Crystal record: HfZrS2Te2 (Cm)

The starting structure is that of HfS2 (P-3m1), with 1/2 of the Hf replaced by Zr and 1/2 of the S replaced by Te in one ordered arrangement.

We optimised the atoms and lattice with plane-wave r2SCAN+D3(BJ) in our DFT code, keeping the symmetry. We then ran the hybrid HSE06+D3(BJ) (our DFT code) on the result. For comparison we relaxed it with rVV10 (our DFT code).

Computing times, on virtual CPUs of a shared AMD EPYC server
Method | k-points | One run
r2SCAN+D3(BJ) (our DFT code) | 10×6×10 | 3.5 min on 1 CPU
r2SCAN+D3(BJ) (VASP) | 10×6×10 | not given
rVV10 (our DFT code) | 10×6×10 | 2.2 min on 1 CPU
r2SCAN-L (VASP) | 10×6×10 | not given
r2SCAN+D3(BJ)-ATM+SOC (our DFT code) | 10×6×10 | 2.4 min on 4 CPUs
HISS (our DFT code) | 10×6×10 | 92 s on 12 CPUs
HSE06+D3(BJ) (our DFT code) | 10×6×10 | 75 s on 12 CPUs
One run is the wall time to compute the 6-atom cell from scratch, at fixed geometry with those k-points, plus any analysis of its bands, orbitals and charges, which differs between methods.

Spin-orbit coupling is left out of the properties listed below, though the crystal holds Te. The formation energy's elemental references include the S8 molecule. The density of states is a broadened average over interpolated bands, and can be 20% or more from the value at the Fermi level itself.

data_HfZrS2Te2
_symmetry_space_group_name_H-M 'Cm'
_symmetry_Int_Tables_number 8
_cell_length_a 14.04
_cell_length_b 3.825
_cell_length_c 6.574
_cell_angle_alpha 90
_cell_angle_beta 112.83
_cell_angle_gamma 90
loop_
_atom_site_label
_atom_site_fract_x
_atom_site_fract_y
_atom_site_fract_z
S1 0.8947 0 0.5762
S2 0.6046 0 0.93
Zr1 0.5001 0 0.512
Te1 0.359 0 0.0519
Te2 0.1417 0 0.4452
Hf1 0.9999 0 0.9846

Property | Method and value
Band gap (eV) | r2SCAN+D3(BJ) gives 0.03, HSE06+D3(BJ) gives 0.30, rVV10 gives 0.00
Formation energy (eV/atom) | r2SCAN+D3(BJ) gives −1.453, rVV10 gives −1.249
Volume per atom (Å³) | r2SCAN+D3(BJ) gives 27.11, rVV10 gives 27.54
Bulk modulus (GPa) | rVV10 gives 31
Density of states at E_F (states/eV per atom) | rVV10 gives 0.13
Shear modulus (GPa) | rVV10 gives 19

The hybrid HISS in our DFT code disagrees on the band gap, giving 0.54 eV.

At 0 K, rVV10 finds no imaginary vibration at the zone centre.